Relaxed structures: TiO

Biaxial strain was applied to TiO in the (0001) plane. Positive strain is tensile. The atoms and the rest of the lattice relaxed, so that the only stress is the imposed one.

TiO (P-62m), relaxed in rSCAN (VASP):
{"group": "P-62m", "cell": {"a": 4.984, "c": 2.865}, "sites": [["O", "3f", 0, 0.3944, 0], ["Ti", "1a", 0, 0, 0], ["Ti", "2d", "1/3", "2/3", 0.5]]}

TiO (P-62m), relaxed in HSE12 (our DFT code):
{"group": "P-62m", "cell": {"a": 4.928, "c": 2.862}, "sites": [["O", "3f", 0, 0.3945, 0], ["Ti", "1a", 0, 0, 0], ["Ti", "2d", "1/3", "2/3", 0.5]]}

TiO (P-62m), +1.5% biaxial strain in the (0001) plane, relaxed in rSCAN (VASP):
{"group": "P-62m", "cell": {"a": 5.059, "c": 2.838}, "sites": [["O", "3f", 0, 0.3925, 0], ["Ti", "1a", 0, 0, 0], ["Ti", "2d", "1/3", "2/3", 0.5]]}

TiO (P-62m), +1.5% biaxial strain in the (0001) plane, relaxed in HSE12 (our DFT code):
{"group": "P-62m", "cell": {"a": 5.002, "c": 2.835}, "sites": [["O", "3f", 0, 0.3926, 0], ["Ti", "1a", 0, 0, 0], ["Ti", "2d", "1/3", "2/3", 0.5]]}

TiO (P-62m), +3% biaxial strain in the (0001) plane, relaxed in r2SCAN (our DFT code):
{"group": "P-62m", "cell": {"a": 5.127, "c": 2.817}, "sites": [["O", "3f", 0, 0.3906, 0], ["Ti", "1a", 0, 0, 0], ["Ti", "2d", "1/3", "2/3", 0.5]]}

TiO (P-62m), +3% biaxial strain in the (0001) plane, relaxed in PBEsol (our DFT code):
{"group": "P-62m", "cell": {"a": 5.106, "c": 2.788}, "sites": [["O", "3f", 0, 0.3909, 0], ["Ti", "1a", 0, 0, 0], ["Ti", "2d", "1/3", "2/3", 0.5]]}

TiO (P-62m), +3% biaxial strain in the (0001) plane, relaxed in rSCAN (VASP):
{"group": "P-62m", "cell": {"a": 5.134, "c": 2.814}, "sites": [["O", "3f", 0, 0.3906, 0], ["Ti", "1a", 0, 0, 0], ["Ti", "2d", "1/3", "2/3", 0.5]]}

TiO (P-62m), +3% biaxial strain in the (0001) plane, relaxed in HSE06 (our DFT code):
{"group": "P-62m", "cell": {"a": 5.094, "c": 2.809}, "sites": [["O", "3f", 0, 0.3906, 0], ["Ti", "1a", 0, 0, 0], ["Ti", "2d", "1/3", "2/3", 0.5]]}

TiO (P-62m), +3% biaxial strain in the (0001) plane, relaxed in HSE12 (our DFT code):
{"group": "P-62m", "cell": {"a": 5.076, "c": 2.81}, "sites": [["O", "3f", 0, 0.3909, 0], ["Ti", "1a", 0, 0, 0], ["Ti", "2d", "1/3", "2/3", 0.5]]}

TiO (P-62m), +4.5% biaxial strain in the (0001) plane, relaxed in r2SCAN (our DFT code):
{"group": "P-62m", "cell": {"a": 5.202, "c": 2.796}, "sites": [["O", "3f", 0, 0.3892, 0], ["Ti", "1a", 0, 0, 0], ["Ti", "2d", "1/3", "2/3", 0.5]]}

TiO (P-62m), +4.5% biaxial strain in the (0001) plane, relaxed in PBEsol (our DFT code):
{"group": "P-62m", "cell": {"a": 5.18, "c": 2.768}, "sites": [["O", "3f", 0, 0.3893, 0], ["Ti", "1a", 0, 0, 0], ["Ti", "2d", "1/3", "2/3", 0.5]]}

TiO (P-62m), +4.5% biaxial strain in the (0001) plane, relaxed in rSCAN (VASP):
{"group": "P-62m", "cell": {"a": 5.209, "c": 2.793}, "sites": [["O", "3f", 0, 0.3891, 0], ["Ti", "1a", 0, 0, 0], ["Ti", "2d", "1/3", "2/3", 0.5]]}

TiO (P-62m), +4.5% biaxial strain in the (0001) plane, relaxed in HSE06 (our DFT code):
{"group": "P-62m", "cell": {"a": 5.168, "c": 2.787}, "sites": [["O", "3f", 0, 0.3891, 0], ["Ti", "1a", 0, 0, 0], ["Ti", "2d", "1/3", "2/3", 0.5]]}

TiO (P-62m), +4.5% biaxial strain in the (0001) plane, relaxed in HSE12 (our DFT code):
{"group": "P-62m", "cell": {"a": 5.15, "c": 2.786}, "sites": [["O", "3f", 0, 0.3893, 0], ["Ti", "1a", 0, 0, 0], ["Ti", "2d", "1/3", "2/3", 0.5]]}

TiO (P-62m), +4.5% biaxial strain in the (0001) plane, other dimensions held, relaxed in r2SCAN (our DFT code):
{"group": "P-62m", "cell": {"a": 5.202, "c": 2.868}, "sites": [["O", "3f", 0, 0.3889, 0], ["Ti", "1a", 0, 0, 0], ["Ti", "2d", "1/3", "2/3", 0.5]]}

TiO (P-62m), +4.5% biaxial strain in the (0001) plane, other dimensions held, relaxed in PBEsol (our DFT code):
{"group": "P-62m", "cell": {"a": 5.18, "c": 2.837}, "sites": [["O", "3f", 0, 0.3893, 0], ["Ti", "1a", 0, 0, 0], ["Ti", "2d", "1/3", "2/3", 0.5]]}

TiO (P-62m), +4.5% biaxial strain in the (0001) plane, other dimensions held, relaxed in rSCAN (VASP):
{"group": "P-62m", "cell": {"a": 5.209, "c": 2.865}, "sites": [["O", "3f", 0, 0.3889, 0], ["Ti", "1a", 0, 0, 0], ["Ti", "2d", "1/3", "2/3", 0.5]]}

TiO (P-62m), +4.5% biaxial strain in the (0001) plane, other dimensions held, relaxed in HSE06 (our DFT code):
{"group": "P-62m", "cell": {"a": 5.168, "c": 2.86}, "sites": [["O", "3f", 0, 0.3887, 0], ["Ti", "1a", 0, 0, 0], ["Ti", "2d", "1/3", "2/3", 0.5]]}

TiO (P-62m), +4.5% biaxial strain in the (0001) plane, other dimensions held, relaxed in HSE12 (our DFT code):
{"group": "P-62m", "cell": {"a": 5.15, "c": 2.861}, "sites": [["O", "3f", 0, 0.3889, 0], ["Ti", "1a", 0, 0, 0], ["Ti", "2d", "1/3", "2/3", 0.5]]}
